Computed properties of AlInGa4As6 (C222)

This crystal was built from InGa2As3 (I-4m2; itself made from GaAs by substitution) by replacing 50% of the In by Al in an ordered pattern.

The geometry is from PBE (our DFT code, 420 eV cutoff) under symmetry constraints. Single-point runs followed with the hybrid B3LYP (our DFT code). Values from the machine-learned potential PET-MAD-S 1.6 follow a separate relaxation.

Computing times, on virtual CPUs of a shared Intel Xeon (Granite Rapids) server
Method | k-points | One run
PBE (our DFT code) | 4×4×4 | 2.7 min on 1 CPU
rSCAN (GPAW) | 4×4×4 | not given
B3LYP (our DFT code) | 2×2×2 | 5.5 min on 1 CPU
PET-MAD-S 1.6 | n/a | under 1 s on 1 CPU
One run is the wall time to compute the 12-atom cell from scratch, at fixed geometry with those k-points, plus any analysis of its bands, orbitals and charges, which differs between methods.

The hardness isn't simulated, but is estimated as 0.151 times the shear modulus, by Teter's empirical rule. In tests on known covalent crystals, that was typically within 20% of the measured hardness, and at times 50% off. It leaves out the hardening of real samples by alloying, dopants and other defects.

Orthorhombic, C222 (No. 21), with a = 5.814 Å, b = 17.446 Å, c = 5.813 Å
Ga 4g (0, 0.3306, 0), 4h (0, 0.1676, 1/2)
As 4k (1/4, 1/4, 0.255), 8l (0.261, 0.5873, 0.237)
Al 2a (0, 0, 0)
In 2c (0, 1/2, 1/2)

Al has 4 As at 2.48 Å; In has 4 As at 2.64 Å; Ga has 4 As at 2.49 to 2.51 Å.

At 0 K, PBE finds no imaginary vibration at the zone centre.

Property | PBE | B3LYP | PET-MAD-S 1.6
Band gap (eV) | 0.24 | 1.24 | n/a
Formation energy (eV/atom) | −0.345 | n/a | −0.451
Volume per atom (Å³) | 24.56 | n/a | 23.71
Bulk modulus (GPa) | 60 | n/a | 62
Vickers hardness estimate (GPa) | 5.6 | n/a | 5.6

The PBE gap is so narrow that the bands may be crossed or inverted. The tight-binding model GFN1-xTB has no result, as it failed a test of convergence.